Relaxed structures: CuAlO2

Biaxial strain was applied to CuAlO2 in the (0001) plane. Positive strain is tensile. The atoms and the rest of the lattice relaxed, so that the only stress is the imposed one.

CuAlO2 (P63/mmc), -1.2% biaxial strain in the (0001) plane, relaxed in PBEsol (VASP):
{"group": "P6_3/mmc", "cell": {"a": 2.816, "c": 11.329}, "sites": [["Al", "2a", 0, 0, 0], ["Cu", "2c", "1/3", "2/3", 0.25], ["O", "4f", "1/3", "2/3", 0.0861]]}

CuAlO2 (P63/mmc), +1.2% biaxial strain in the (0001) plane, relaxed in PBEsol (VASP):
{"group": "P6_3/mmc", "cell": {"a": 2.885, "c": 11.241}, "sites": [["Al", "2a", 0, 0, 0], ["Cu", "2c", "1/3", "2/3", 0.25], ["O", "4f", "1/3", "2/3", 0.085]]}

CuAlO2 (P63/mmc), +2.4% biaxial strain in the (0001) plane, relaxed in PBEsol (VASP):
{"group": "P6_3/mmc", "cell": {"a": 2.919, "c": 11.196}, "sites": [["Al", "2a", 0, 0, 0], ["Cu", "2c", "1/3", "2/3", 0.25], ["O", "4f", "1/3", "2/3", 0.0845]]}

CuAlO2 (P63/mmc), +2.4% biaxial strain in the (0001) plane, other dimensions held, relaxed in PBEsol (VASP):
{"group": "P6_3/mmc", "cell": {"a": 2.919, "c": 11.285}, "sites": [["Al", "2a", 0, 0, 0], ["Cu", "2c", "1/3", "2/3", 0.25], ["O", "4f", "1/3", "2/3", 0.0847]]}
